Relaxed structures: Cd6SeTe5

One point defect at a time was put into Cd6SeTe5: Cd vacancy (site 2 of 6); Cd vacancy (site 4 of 6); Se-on-Te antisite (site 1 of 5). The perfect cell has 36 atoms. Its lattice was held, and the atoms relaxed.

Cd6SeTe5 (P3m1), relaxed in PBEsol (GPAW):
{"group": "P3m1", "cell": {"a": 4.526, "c": 22.231}, "sites": [["Cd", "1b", "1/3", "2/3", 0.1747], ["Cd", "1b", "1/3", "2/3", 0.4952], ["Cd", "1b", "1/3", "2/3", 0.8347], ["Cd", "1c", "2/3", "1/3", 0.0045], ["Cd", "1c", "2/3", "1/3", 0.3255], ["Cd", "1c", "2/3", "1/3", 0.6649], ["Se", "1c", "2/3", "1/3", 0.2068], ["Te", "1b", "1/3", "2/3", 0.0482], ["Te", "1b", "1/3", "2/3", 0.3692], ["Te", "1b", "1/3", "2/3", 0.7088], ["Te", "1c", "2/3", "1/3", 0.539], ["Te", "1c", "2/3", "1/3", 0.8785]]}

A neutral Cd vacancy (site 2 of 6) in Cd6SeTe5 (P3m1), 36-atom cell, spin-polarized, relaxed in r2SCAN (VASP):
{"group": "P31m", "cell": {"a": 7.944, "c": 22.524}, "sites": [["Cd", "1a", 0, 0, 0.5048], ["Cd", "1a", 0, 0, 0.8265], ["Cd", "2b", "1/3", "2/3", 0.1613], ["Cd", "2b", "1/3", "2/3", 0.5032], ["Cd", "2b", "1/3", "2/3", 0.8278], ["Cd", "3c", 0, 0.3193, 0.3313], ["Cd", "3c", 0, 0.3322, 0.0009], ["Cd", "3c", 0, 0.3344, 0.6754], ["Se", "3c", 0, 0.3342, 0.7937], ["Te", "1a", 0, 0, 0.2789], ["Te", "1a", 0, 0, 0.6313], ["Te", "1a", 0, 0, 0.9525], ["Te", "2b", "1/3", "2/3", 0.2901], ["Te", "2b", "1/3", "2/3", 0.63], ["Te", "2b", "1/3", "2/3", 0.9545], ["Te", "3c", 0, 0.3101, 0.1252], ["Te", "3c", 0, 0.3321, 0.4591]]}

A neutral Cd vacancy (site 2 of 6) in Cd6SeTe5 (P3m1), 36-atom cell, spin-polarized, relaxed in PBEsol (GPAW):
{"group": "P31m", "cell": {"a": 7.839, "c": 22.231}, "sites": [["Cd", "1a", 0, 0, 0.5046], ["Cd", "1a", 0, 0, 0.8268], ["Cd", "2b", "1/3", "2/3", 0.1595], ["Cd", "2b", "1/3", "2/3", 0.5025], ["Cd", "2b", "1/3", "2/3", 0.8292], ["Cd", "3c", 0, 0.3189, 0.3304], ["Cd", "3c", 0, 0.3311, 0.0027], ["Cd", "3c", 0, 0.3348, 0.6752], ["Se", "3c", 0, 0.3345, 0.794], ["Te", "1a", 0, 0, 0.2764], ["Te", "1a", 0, 0, 0.631], ["Te", "1a", 0, 0, 0.953], ["Te", "2b", "1/3", "2/3", 0.2889], ["Te", "2b", "1/3", "2/3", 0.6293], ["Te", "2b", "1/3", "2/3", 0.9561], ["Te", "3c", 0, 0.3014, 0.1269], ["Te", "3c", 0, 0.3317, 0.4581]]}

A neutral Cd vacancy (site 4 of 6) in Cd6SeTe5 (P3m1), 36-atom cell, spin-polarized, relaxed in r2SCAN (VASP):
{"group": "P31m", "cell": {"a": 7.944, "c": 22.524}, "sites": [["Cd", "1a", 0, 0, 0.1662], ["Cd", "1a", 0, 0, 0.8238], ["Cd", "2b", "1/3", "2/3", 0.1681], ["Cd", "2b", "1/3", "2/3", 0.5015], ["Cd", "2b", "1/3", "2/3", 0.8226], ["Cd", "3c", 0, 0.3191, 0.6718], ["Cd", "3c", 0, 0.3319, 0.341], ["Cd", "3c", 0, 0.3341, 0.9952], ["Se", "3c", 0, 0.3325, 0.7913], ["Te", "1a", 0, 0, 0.2918], ["Te", "1a", 0, 0, 0.6188], ["Te", "1a", 0, 0, 0.9515], ["Te", "2b", "1/3", "2/3", 0.2941], ["Te", "2b", "1/3", "2/3", 0.63], ["Te", "2b", "1/3", "2/3", 0.9505], ["Te", "3c", 0, 0.31, 0.4651], ["Te", "3c", 0, 0.3345, 0.122]]}

A neutral Cd vacancy (site 4 of 6) in Cd6SeTe5 (P3m1), 36-atom cell, spin-polarized, relaxed in PBEsol (GPAW) (doubtful):
{"group": "P31m", "cell": {"a": 7.839, "c": 22.231}, "sites": [["Cd", "1a", 0, 0, 0.1664], ["Cd", "1a", 0, 0, 0.8241], ["Cd", "2b", "1/3", "2/3", 0.1694], ["Cd", "2b", "1/3", "2/3", 0.5], ["Cd", "2b", "1/3", "2/3", 0.822], ["Cd", "3c", 0, 0.3176, 0.6702], ["Cd", "3c", 0, 0.3308, 0.3427], ["Cd", "3c", 0, 0.3347, 0.9956], ["Se", "3c", 0, 0.3319, 0.7901], ["Te", "1a", 0, 0, 0.2921], ["Te", "1a", 0, 0, 0.6148], ["Te", "1a", 0, 0, 0.952], ["Te", "2b", "1/3", "2/3", 0.2955], ["Te", "2b", "1/3", "2/3", 0.6286], ["Te", "2b", "1/3", "2/3", 0.9503], ["Te", "3c", 0, 0.3019, 0.4668], ["Te", "3c", 0, 0.3351, 0.1225]]}

A neutral Se-on-Te antisite (site 1 of 5) in Cd6SeTe5 (P3m1), 36-atom cell, relaxed in r2SCAN (VASP):
{"group": "P31m", "cell": {"a": 7.944, "c": 22.524}, "sites": [["Cd", "1a", 0, 0, 0.0019], ["Cd", "1a", 0, 0, 0.3362], ["Cd", "1a", 0, 0, 0.6743], ["Cd", "2b", "1/3", "2/3", 0.3321], ["Cd", "2b", "1/3", "2/3", 0.676], ["Cd", "2b", "1/3", "2/3", 0.996], ["Cd", "3c", 0, 0.6645, 0.5045], ["Cd", "3c", 0, 0.6683, 0.8268], ["Cd", "3c", 0, 0.6814, 0.1623], ["Se", "1a", 0, 0, 0.1216], ["Se", "1a", 0, 0, 0.793], ["Se", "2b", "1/3", "2/3", 0.7946], ["Te", "1a", 0, 0, 0.4619], ["Te", "2b", "1/3", "2/3", 0.1221], ["Te", "2b", "1/3", "2/3", 0.459], ["Te", "3c", 0, 0.6656, 0.631], ["Te", "3c", 0, 0.6699, 0.289], ["Te", "3c", 0, 0.67, 0.9537]]}

A neutral Se-on-Te antisite (site 1 of 5) in Cd6SeTe5 (P3m1), 36-atom cell, relaxed in PBEsol (GPAW):
{"group": "P31m", "cell": {"a": 7.839, "c": 22.231}, "sites": [["Cd", "1a", 0, 0, 0.0019], ["Cd", "1a", 0, 0, 0.3362], ["Cd", "1a", 0, 0, 0.6738], ["Cd", "2b", "1/3", "2/3", 0.3322], ["Cd", "2b", "1/3", "2/3", 0.6757], ["Cd", "2b", "1/3", "2/3", 0.9962], ["Cd", "3c", 0, 0.6644, 0.5043], ["Cd", "3c", 0, 0.6683, 0.827], ["Cd", "3c", 0, 0.681, 0.1625], ["Se", "1a", 0, 0, 0.1217], ["Se", "1a", 0, 0, 0.7928], ["Se", "2b", "1/3", "2/3", 0.7946], ["Te", "1a", 0, 0, 0.4619], ["Te", "2b", "1/3", "2/3", 0.1222], ["Te", "2b", "1/3", "2/3", 0.4589], ["Te", "3c", 0, 0.6655, 0.6307], ["Te", "3c", 0, 0.6699, 0.2891], ["Te", "3c", 0, 0.6699, 0.9538]]}
